Relaxed structures: KLaSn2O6

Biaxial strain was applied to KLaSn2O6 in the (001) plane. Positive strain is tensile. Indices refer to the conventional cell of the ordered crystal (P4/mmm). The atoms and the rest of the lattice relaxed, so that the only stress is the imposed one.

KLaSn2O6 (P4/mmm), unstable to distortion according to a learned potential, relaxed in RPBE+D3 (GPAW):
{"group": "P4/mmm", "cell": {"a": 4.103, "c": 8.253}, "sites": [["K", "1b", 0, 0, 0.5], ["La", "1a", 0, 0, 0], ["O", "1c", 0.5, 0.5, 0], ["O", "1d", 0.5, 0.5, 0.5], ["O", "4i", 0, 0.5, 0.2176], ["Sn", "2h", 0.5, 0.5, 0.254]]}

KLaSn2O6 (P4/mmm), +0.8% biaxial strain in the (001) plane, relaxed in r2SCAN (VASP):
{"group": "P4/mmm", "cell": {"a": 4.087, "c": 8.128}, "sites": [["K", "1b", 0, 0, 0.5], ["La", "1a", 0, 0, 0], ["O", "1c", 0.5, 0.5, 0], ["O", "1d", 0.5, 0.5, 0.5], ["O", "4i", 0, 0.5, 0.2188], ["Sn", "2h", 0.5, 0.5, 0.2537]]}

KLaSn2O6 (P4/mmm), +0.8% biaxial strain in the (001) plane, relaxed in PBEsol (Quantum ESPRESSO):
{"group": "P4/mmm", "cell": {"a": 4.082, "c": 8.147}, "sites": [["K", "1b", 0, 0, 0.5], ["La", "1a", 0, 0, 0], ["O", "1c", 0.5, 0.5, 0], ["O", "1d", 0.5, 0.5, 0.5], ["O", "4i", 0, 0.5, 0.2151], ["Sn", "2h", 0.5, 0.5, 0.2532]]}

KLaSn2O6 (P4/mmm), +1.6% biaxial strain in the (001) plane, relaxed in r2SCAN (VASP):
{"group": "P4/mmm", "cell": {"a": 4.12, "c": 8.092}, "sites": [["K", "1b", 0, 0, 0.5], ["La", "1a", 0, 0, 0], ["O", "1c", 0.5, 0.5, 0], ["O", "1d", 0.5, 0.5, 0.5], ["O", "4i", 0, 0.5, 0.2185], ["Sn", "2h", 0.5, 0.5, 0.2531]]}

KLaSn2O6 (P4/mmm), +1.6% biaxial strain in the (001) plane, relaxed in PBEsol (Quantum ESPRESSO):
{"group": "P4/mmm", "cell": {"a": 4.115, "c": 8.112}, "sites": [["K", "1b", 0, 0, 0.5], ["La", "1a", 0, 0, 0], ["O", "1c", 0.5, 0.5, 0], ["O", "1d", 0.5, 0.5, 0.5], ["O", "4i", 0, 0.5, 0.2148], ["Sn", "2h", 0.5, 0.5, 0.2526]]}

KLaSn2O6 (P4/mmm), +2.4% biaxial strain in the (001) plane, relaxed in r2SCAN (VASP):
{"group": "P4/mmm", "cell": {"a": 4.152, "c": 8.058}, "sites": [["K", "1b", 0, 0, 0.5], ["La", "1a", 0, 0, 0], ["O", "1c", 0.5, 0.5, 0], ["O", "1d", 0.5, 0.5, 0.5], ["O", "4i", 0, 0.5, 0.2182], ["Sn", "2h", 0.5, 0.5, 0.2525]]}

KLaSn2O6 (P4/mmm), +2.4% biaxial strain in the (001) plane, relaxed in PBEsol (Quantum ESPRESSO):
{"group": "P4/mmm", "cell": {"a": 4.147, "c": 8.08}, "sites": [["K", "1b", 0, 0, 0.5], ["La", "1a", 0, 0, 0], ["O", "1c", 0.5, 0.5, 0], ["O", "1d", 0.5, 0.5, 0.5], ["O", "4i", 0, 0.5, 0.2145], ["Sn", "2h", 0.5, 0.5, 0.2521]]}

KLaSn2O6 (P4/mmm), +2.4% biaxial strain in the (001) plane, relaxed in RPBE+D3 (GPAW):
{"group": "P4/mmm", "cell": {"a": 4.201, "c": 8.151}, "sites": [["K", "1b", 0, 0, 0.5], ["La", "1a", 0, 0, 0], ["O", "1c", 0.5, 0.5, 0], ["O", "1d", 0.5, 0.5, 0.5], ["O", "4i", 0, 0.5, 0.2166], ["Sn", "2h", 0.5, 0.5, 0.2522]]}

KLaSn2O6 (P4/mmm), +2.4% biaxial strain in the (001) plane, other dimensions held, relaxed in r2SCAN (VASP):
{"group": "P4/mmm", "cell": {"a": 4.152, "c": 8.167}, "sites": [["K", "1b", 0, 0, 0.5], ["La", "1a", 0, 0, 0], ["O", "1c", 0.5, 0.5, 0], ["O", "1d", 0.5, 0.5, 0.5], ["O", "4i", 0, 0.5, 0.2175], ["Sn", "2h", 0.5, 0.5, 0.2526]]}

KLaSn2O6 (P4/mmm), +2.4% biaxial strain in the (001) plane, other dimensions held, relaxed in PBEsol (Quantum ESPRESSO):
{"group": "P4/mmm", "cell": {"a": 4.147, "c": 8.185}, "sites": [["K", "1b", 0, 0, 0.5], ["La", "1a", 0, 0, 0], ["O", "1c", 0.5, 0.5, 0], ["O", "1d", 0.5, 0.5, 0.5], ["O", "4i", 0, 0.5, 0.2136], ["Sn", "2h", 0.5, 0.5, 0.2521]]}
